Relaxed structures: In6PAs4Sb

In In6PAs4Sb, one As atom in 8 (site 2 of 2) was replaced by Si or Ge. All runs used one cell of 24 atoms, in which the atoms and the lattice relaxed.

Si substituting for As (site 2 of 2) in In6PAs4Sb (R3), 1 in 8, relaxed in PBE (GPAW) (doubtful):
24
Lattice="6.5408 3.7764 0 -6.5408 3.7764 0 -2.1803 -3.7764 14.4296" pbc="T T T"
In -2.18 3.776 0.153
As -4.383 2.473 0.923
As 0.05 2.52 0.923
As 4.334 2.559 0.923
In -4.22 2.404 3.617
In 4.192 2.453 3.617
In 0.028 2.696 3.617
Si -2.18 3.776 4.446
Sb 0 0 4.492
P 2.18 3.776 4.56
In -2.18 3.776 7.041
In 2.18 3.776 7.198
In 0 0 7.311
As -2.188 -1.31 8.122
As -4.313 2.536 8.122
As -0.04 2.55 8.122
In -2.107 -1.39 10.784
In -0.15 2.52 10.784
In -4.284 2.647 10.784
As 0 0 11.669
Sb -4.361 0 11.762
P -2.18 3.776 11.776
In 0 0 14.346
In -2.18 3.776 14.415

Ge substituting for As (site 2 of 2) in In6PAs4Sb (R3), 1 in 8, relaxed in PBE (GPAW):
24
Lattice="6.555 3.7845 0 -6.555 3.7845 0 -2.185 -3.7845 14.4665" pbc="T T T"
In -2.185 3.785 0.16
As -4.397 2.478 0.911
As 0.053 2.522 0.911
As 4.344 2.569 0.911
In -4.26 2.394 3.6
In 4.203 2.492 3.6
In 0.057 2.683 3.6
Sb 0 0 4.521
Ge -2.185 3.785 4.464
P 2.185 3.785 4.577
In -2.185 3.785 7.102
In 2.185 3.785 7.224
In 0 0 7.346
As -2.194 -1.305 8.152
As -4.328 2.536 8.152
As -0.033 2.553 8.152
In -2.114 -1.388 10.819
In -0.145 2.525 10.819
In -4.296 2.648 10.819
As 0 0 11.695
Sb -4.37 0 11.801
P -2.185 3.785 11.795
In 0 0 14.372
In -2.185 3.784 14.434
